Relaxed structures: HfTi2N3

One point defect at a time was put into HfTi2N3: Hf vacancy; Ti-on-Hf antisite; B interstitial. The perfect cell has 24 atoms. Its lattice was held, and the atoms relaxed.

A neutral Ti-on-Hf antisite in HfTi2N3 (P-3m1), 24-atom cell, relaxed in PBE (VASP):
{"group": "P-3m1", "cell": {"a": 6.186, "c": 7.49}, "sites": [["Hf", "3e", 0, 0.5, 0], ["N", "1b", 0, 0, 0.5], ["N", "2d", "1/3", "2/3", 0.1752], ["N", "3f", 0, 0.5, 0.5], ["N", "6i", 0.1651, 0.3302, 0.8274], ["Ti", "1a", 0, 0, 0], ["Ti", "2d", "1/3", "2/3", 0.6539], ["Ti", "6i", 0.1629, 0.3259, 0.3396]]}
